Crystal record: HfMoCo2Si2 (Pmn21)

HfMoCo2Si2 was modelled from TiMoCo2Si2 (Pmn21; itself made from VCoSi by substitution) by replacing Ti by Hf.

Method
VASP relaxed the cell in PBE, with PBE PAW potentials (Si, Co, Mo_sv, Hf_pv), a 450 eV cutoff, Gaussian smearing of 0.1 eV. A copy was also relaxed with the machine-learned potential MACE-MPA-0 and r2SCAN+rVV10 (VASP).

Computing times, on virtual CPUs of a shared server
Method | k-points | One run
PBE (VASP) | 8×5×4 | 3.6 min on 2 CPUs
r2SCAN+rVV10 (VASP) | 8×5×4 | 7.2 min on 16 CPUs
MACE-MPA-0 | n/a | under 1 s on 1 CPU
One run is the wall time to compute the 12-atom cell from scratch, at fixed geometry with those k-points, plus any analysis of its bands, orbitals and charges, which differs between methods.

The density of states is a broadened average over interpolated bands, and can be 20% or more from the value at the Fermi level itself. The properties listed below are for a state with no moment on Co.

Structure
The crystal is orthorhombic (Pmn21). Its primitive cell in extended XYZ format, in Å:
12
Lattice="3.6452 0 0 0 6.2526 0 0 0 7.0843" pbc="T T T"
Si 1.823 6.009 2.721
Si 1.823 3.041 0.85
Si 0 3.212 4.392
Si 0 0.243 6.263
Hf 0 1.664 2.246
Hf 1.823 4.589 5.788
Co 1.823 0.722 0.455
Co 1.823 3.751 3.101
Co 0 5.53 3.997
Co 0 2.501 6.643
Mo 0 4.856 1.253
Mo 1.823 1.396 4.795

Stability
At 0 K, MACE-MPA-0 finds no imaginary vibration in a supercell of 48 atoms.

Properties
Formation energy (eV/atom): PBE gives −0.694, MACE-MPA-0 gives −0.698, r2SCAN+rVV10 gives −0.663
Volume per atom (Å³): PBE gives 13.46, MACE-MPA-0 gives 13.31, r2SCAN+rVV10 gives 13.12
Bulk modulus (GPa): MACE-MPA-0 gives 220
Density of states within 0.4 eV of E_F (states/eV per atom): PBE gives 0.63, r2SCAN+rVV10 gives 0.52

It has no band gap in PBE, and the states at the Fermi level are mainly Co d and Mo d.